Crystal record: Ca2V2O7 (P-1)

The starting structure is Materials Project mp-27614.

Method
VASP relaxed the atoms and the lattice in PBE+U, with PBE PAW potentials (O, Ca_pv, V_pv), a 520 eV cutoff, Gaussian smearing of 0.05 eV, U = 3.25 eV on V d and 4×3×4 k-points along the computed cell's own vectors. r2SCAN was run once at that geometry, with no U, from the same starting spins. The spins are collinear and spin–orbit coupling is left out, so no moment has an orbital part. An atom's moment is the part within a sphere round it, so the atoms' moments needn't add up to the cell's.

Computing times, on virtual CPUs of a shared server
Method | k-points | Work | Runs | Total CPU time
PBE+U (VASP) | 4×3×4 | 1 cell of 22 atoms, relaxed | 4 | 3.5 h
r2SCAN (VASP) | 4×3×4 | 1 cell of 22 atoms, fixed geometry | 1 | 1.8 h
A total includes any relaxation, mostly from another method's geometry, and further runs for band edges, spin states, other properties or references, whose cells and meshes can differ.

The PBE+U formation energy is against the pure elements, each relaxed by the same method but with no U on V. It includes the fitted corrections of Wang et al. (2021) that the Materials Project uses: −0.687 eV for each O and −1.700 eV for each V. In a test on known compounds, such values lay typically 0.05 eV per atom from measured enthalpies, and over 0.18 in one case of ten. It doesn't show whether the crystal is stable against other compounds.

Structure
The crystal is triclinic, P-1 (No. 2), with a = 6.762 Å, b = 7.087 Å, c = 7.151 Å, α = 85.0°, β = 63.8°, γ = 81.6°. These and the sites are of the conventional cell, and the computed one has 22 atoms.

Element | Site | Position | Spin moment in PBE+U (μB) | Spin moment in r2SCAN (μB)
O | 2i | 0.2388, 0.2082, 0.3321 | 0.00 | 0.00
O | 2i | 0.6369, 0.1767, 0.4209 | 0.00 | 0.00
O | 2i | 0.6485, 0.4497, 0.1074 | 0.00 | 0.00
O | 2i | 0.1185, 0.8606, 0.2540 | 0.00 | 0.00
O | 2i | 0.0457, 0.2024, 0.0667 | 0.00 | 0.00
O | 2i | 0.4553, 0.0891, 0.8694 | 0.00 | 0.00
O | 2i | 0.1447, 0.4947, 0.6326 | 0.00 | 0.00
Ca | 2i | 0.2568, 0.5386, 0.2583 | 0.00 | 0.00
Ca | 2i | 0.2548, 0.1583, 0.6682 | 0.00 | 0.00
V | 2i | 0.2737, 0.0474, 0.1542 | 0.00 | 0.00
V | 2i | 0.7962, 0.3340, 0.2387 | 0.00 | 0.00

Results
Property | Method and value
Net spin moment of the 22-atom cell | PBE+U gives 0.00 μB, r2SCAN gives 0.01 μB
Formation energy | PBE+U gives −2.921 eV/atom
Volume | PBE+U gives 13.82 Å³ per atom

In PBE+U the state given has no atom with a moment of 0.1 μB or more, and a gap at the computed k-points. Its spins started with sizes of 3 μB on V. The crystal was first relaxed from a start with parallel spins, and two other patterns of signs were then tried at that geometry. Both ended with much the same moments as the first. An order that wasn't tried may lie lower. The relaxation kept the symmetry of the atoms and their starting spins. Any distortions of under 0.02 Å were then averaged out.

Experiment
The measured formation enthalpy is −2.905 eV/atom at 298 K (quoted by Friedrich et al., 2018; it is an enthalpy at finite temperature), while PBE+U gives −2.921 eV/atom.